Orthorhombic Mo3V from first principles

Mo3V was modelled from Nb3V (Cmcm) by replacing Nb by Mo.

PBEsol: plane-wave DFT (our DFT code), gave the structure
MACE-MPA-0: machine-learned potential, relaxed for itself

Computing times, on virtual CPUs of a shared AMD EPYC server
Method | k-points | One run
PBEsol (our DFT code) | 6×6×12 | 31 s on 1 CPU
r2SCAN (our DFT code) | 6×6×12 | 58 s on 1 CPU
MVS (VASP) | 6×6×12 | not given
HSE06 (our DFT code) | 5×5×10 | 53 s on 4 CPUs
HISS (our DFT code) | 5×5×10 | 64 s on 4 CPUs
MACE-MPA-0 | n/a | under 1 s on 1 CPU
One run is the wall time to compute the 8-atom cell from scratch, at fixed geometry with those k-points, plus any analysis of its bands, orbitals and charges, which differs between methods.

The resistivity is only the part that phonons cause in a perfect, ordered crystal, by the Boltzmann equation with harmonic phonons and no thermal expansion. In tests, half of 74 compounds measured 1.1 to 2 times r2SCAN's value, or 1.2 to 2.1 times PBEsol's, in part from their defects. A quarter measured more, carbides often several times as much, and a few about a third less than was computed. The mean over directions is the inverse of the mean conductivity, and is near a polycrystal's value.

The crystal is orthorhombic (Cmcm). Its primitive cell in extended XYZ format, in Å:
8
Lattice="4.352 -4.378 0 4.352 4.378 0 0 0 3.0899" pbc="T T T"
V 4.352 1.086 2.317
V 4.352 -1.086 0.772
Mo 4.352 -3.271 2.317
Mo 4.352 3.271 0.772
Mo 6.499 -1.095 2.317
Mo 2.205 1.095 0.772
Mo 6.499 1.095 0.772
Mo 2.205 -1.095 2.317

Formation energy (eV/atom): PBEsol gives −0.090, MACE-MPA-0 gives −0.085
Volume per atom (Å³): PBEsol gives 14.72, MACE-MPA-0 gives 15.21
Resistivity from phonons at 300 K (mean over directions), in μΩ cm: PBEsol gives 5.31
Bulk modulus (GPa): PBEsol gives 260, MACE-MPA-0 gives 294

It has no band gap in PBEsol, and the states at the Fermi level are mainly Mo d and V d. It has none in HSE06 or HISS either.

At 0 K, PBEsol finds no imaginary vibration in a supercell of 128 atoms.